Relaxed structures: HfTeSe4

One point defect at a time was put into HfTeSe4: Se vacancy (next to 2 Hf and 1 Te); Te vacancy. The perfect cell has 36 atoms. Its lattice was held, and the atoms relaxed.

HfTeSe4 (C2/m), relaxed in r2SCAN+D3(BJ) (our DFT code):
{"group": "C2/m", "cell": {"a": 13.99, "b": 3.835, "c": 6.79, "beta": 118.54}, "sites": [["Hf", "2a", 0, 0, 0], ["Se", "4i", 0.125, 0.5, 0.2828], ["Se", "4i", 0.1301, 0, 0.8101], ["Te", "2d", 0, 0.5, 0.5]]}

HfTeSe4 (C2/m), relaxed in rVV10 (our DFT code):
{"group": "C2/m", "cell": {"a": 13.949, "b": 3.902, "c": 6.919, "beta": 119.26}, "sites": [["Hf", "2a", 0, 0, 0], ["Se", "4i", 0.1285, 0.5, 0.2842], ["Se", "4i", 0.1348, 0, 0.8171], ["Te", "2d", 0, 0.5, 0.5]]}

HfTeSe4 (C2/m), relaxed in optB88-vdW (CP2K):
{"group": "C2/m", "cell": {"a": 13.998, "b": 3.876, "c": 6.891, "beta": 118.85}, "sites": [["Hf", "2a", 0, 0, 0], ["Se", "4i", 0.1273, 0.5, 0.2799], ["Se", "4i", 0.1336, 0, 0.8187], ["Te", "2d", 0, 0.5, 0.5]]}

A neutral Se vacancy (next to 2 Hf and 1 Te) in HfTeSe4 (C2/m), 36-atom cell, relaxed in r2SCAN+D3(BJ) (our DFT code):
35
Lattice="3.9437 -5.752 5.8399 -3.9437 -5.752 -5.8399 10.0384 5.752 -6.2964" pbc="T T T"
Te 4.472 -1.916 -9.132
Se 2.158 -1.925 -7.763
Se 5.416 -3.823 -7.327
Se 5.445 0 -7.332
Hf 3.098 0 -6.145
Hf 3.028 -3.926 -5.993
Se 7.663 -5.752 -5.164
Se 7.705 -1.895 -5.185
Se 7.705 1.895 -5.185
Se 0.614 -3.737 -4.922
Se 11.005 -3.921 -4.593
Se 10.919 0 -4.643
Se 11.005 3.921 -4.593
Se 3.918 -5.752 -4.457
Se 3.961 -1.916 -4.455
Te 8.416 -3.836 -3.292
Te 1.549 -1.958 -3.171
Te 8.499 0 -3.217
Te 0.996 -5.752 -2.407
Se 6.101 -3.827 -1.923
Se 6.076 0 -1.916
Se -0.828 -9.508 -1.636
Se -0.828 -1.996 -1.636
Se 9.36 -1.929 -1.487
Se 2.403 -7.596 -1.193
Se 2.403 -3.908 -1.193
Se 2.418 0 -1.246
Hf 6.972 -1.826 -0.153
Hf 0.069 0 -0.106
Hf 0.146 -7.839 0.181
Hf 0.146 -3.665 0.181
Se 4.557 -2.015 0.918
Se 4.629 -5.752 0.989
Se 7.905 -3.836 1.385
Te 5.493 -3.794 2.669

A neutral Se vacancy (next to 2 Hf and 1 Te) in HfTeSe4 (C2/m), 36-atom cell, relaxed in rVV10 (our DFT code):
35
Lattice="3.8603 -5.8525 5.869 -3.8603 -5.8525 -5.869 10.0745 5.8525 -6.4955" pbc="T T T"
Te 4.534 -1.952 -9.31
Se 2.182 -1.961 -7.883
Se 5.52 -3.883 -7.456
Se 5.551 0 -7.467
Hf 3.164 0 -6.264
Hf 3.094 -4.001 -6.097
Se 7.645 -5.853 -5.377
Se 7.687 -1.917 -5.396
Se 7.687 1.917 -5.396
Se 0.633 -3.833 -5.018
Se 10.969 0 -4.852
Se 11.055 -4.001 -4.762
Se 11.055 4.001 -4.762
Se 4.052 -1.952 -4.554
Se 3.991 -5.853 -4.539
Te 8.394 -3.901 -3.441
Te 8.502 0 -3.365
Te 1.6 -1.991 -3.213
Te 1.004 -5.853 -2.492
Se 6.042 -3.891 -2.014
Se 6.038 0 -2.02
Se -0.846 -9.685 -1.657
Se -0.846 -2.02 -1.657
Se 9.381 -1.969 -1.587
Se 2.444 -7.739 -1.194
Se 2.444 -3.966 -1.194
Se 2.479 0 -1.242
Hf 6.954 -1.852 -0.228
Hf 0.063 0 -0.113
Hf 0.146 -7.997 0.191
Hf 0.146 -3.708 0.191
Se 4.575 -5.853 0.912
Se 4.494 -2.019 0.851
Se 7.912 -3.9 1.315
Te 5.46 -3.861 2.656

A neutral Se vacancy (next to 2 Hf and 1 Te) in HfTeSe4 (C2/m), 36-atom cell, relaxed in optB88-vdW (CP2K):
35
Lattice="3.9081 -5.8141 5.887 -3.9081 -5.8141 -5.887 10.0791 5.8141 -6.4358" pbc="T T T"
Te 4.503 -1.94 -9.272
Se 2.137 -1.957 -7.836
Se 5.481 -3.85 -7.413
Se 5.484 0 -7.425
Hf 3.083 -3.974 -6.084
Se 7.714 -1.894 -5.364
Se 7.714 1.894 -5.364
Se 7.663 -5.814 -5.345
Se 0.64 -3.839 -4.976
Se 10.985 0 -4.827
Se 11.058 -3.974 -4.715
Se 11.058 3.974 -4.715
Se 4.004 -5.814 -4.562
Se 4.035 -1.933 -4.555
Te 8.411 -3.874 -3.386
Te 8.514 0 -3.34
Te 1.606 -1.974 -3.166
Te 1.039 -5.814 -2.598
Se 6.056 0 -1.96
Se 6.046 -3.857 -1.949
Se -0.854 -9.629 -1.633
Se -0.854 -1.999 -1.633
Se 9.389 -1.964 -1.526
Se 2.428 -7.702 -1.17
Se 2.428 -3.927 -1.17
Se 2.462 0 -1.202
Hf 7.003 -5.814 -0.347
Hf 6.991 -1.84 -0.197
Hf 0.152 -7.952 0.181
Hf 0.152 -3.676 0.181
Se 4.603 -5.814 0.935
Se 4.548 -1.975 0.911
Se 7.943 -3.882 1.332
Te 5.514 -3.84 2.721
Hf 3.953 -5.814 5.788

A neutral Te vacancy in HfTeSe4 (C2/m), 36-atom cell, relaxed in r2SCAN+D3(BJ) (our DFT code) (doubtful: the cell, or its vacuum, may be too small for this result):
{"group": "C2/m", "cell": {"a": 14.094, "b": 11.504, "c": 13.581, "beta": 119.3}, "sites": [["Hf", "4i", 0.004, 0.5, 0.2458], ["Hf", "8j", 0.0237, 0.1628, 0.2626], ["Se", "4i", 0.051, 0, 0.6613], ["Se", "4i", 0.1243, 0.5, 0.4828], ["Se", "4i", 0.1295, 0.5, 0.9726], ["Se", "4i", 0.141, 0, 0.2287], ["Se", "8j", 0.1127, 0.327, 0.7332], ["Se", "8j", 0.1204, 0.165, 0.9604], ["Se", "8j", 0.1351, 0.3389, 0.2325], ["Se", "8j", 0.1761, 0.1852, 0.4862], ["Te", "2a", 0, 0, 0], ["Te", "4g", 0, 0.332, 0], ["Te", "4h", 0, 0.3299, 0.5]]}

A neutral Te vacancy in HfTeSe4 (C2/m), 36-atom cell, relaxed in rVV10 (our DFT code) (doubtful: the cell, or its vacuum, may be too small for this result):
{"group": "C2/m", "cell": {"a": 14.05, "b": 11.705, "c": 13.838, "beta": 119.98}, "sites": [["Hf", "4i", 0.0016, 0.5, 0.2445], ["Hf", "8j", 0.0197, 0.1628, 0.2602], ["Se", "4i", 0.056, 0, 0.6635], ["Se", "4i", 0.1288, 0.5, 0.4814], ["Se", "4i", 0.1356, 0.5, 0.9757], ["Se", "4i", 0.142, 0, 0.2316], ["Se", "8j", 0.1183, 0.3269, 0.7362], ["Se", "8j", 0.1266, 0.1649, 0.9641], ["Se", "8j", 0.1369, 0.3386, 0.2356], ["Se", "8j", 0.1752, 0.181, 0.4851], ["Te", "2a", 0, 0, 0], ["Te", "4g", 0, 0.3322, 0], ["Te", "4h", 0, 0.329, 0.5]]}

A neutral Te vacancy in HfTeSe4 (C2/m), 36-atom cell, relaxed in optB88-vdW (CP2K) (doubtful: the cell, or its vacuum, may be too small for this result):
{"group": "C2/m", "cell": {"a": 14.132, "b": 11.628, "c": 13.782, "beta": 119.82}, "sites": [["Hf", "4i", 0.0034, 0.5, 0.246], ["Hf", "8j", 0.0221, 0.1633, 0.2606], ["Se", "4i", 0.0539, 0, 0.6655], ["Se", "4i", 0.129, 0.5, 0.4813], ["Se", "4i", 0.1333, 0.5, 0.9723], ["Se", "4i", 0.1426, 0, 0.2321], ["Se", "8j", 0.1154, 0.3267, 0.7369], ["Se", "8j", 0.1245, 0.1646, 0.961], ["Se", "8j", 0.1372, 0.339, 0.2364], ["Se", "8j", 0.1754, 0.1796, 0.4844], ["Te", "2a", 0, 0, 0], ["Te", "4g", 0, 0.3322, 0], ["Te", "4h", 0, 0.3276, 0.5]]}
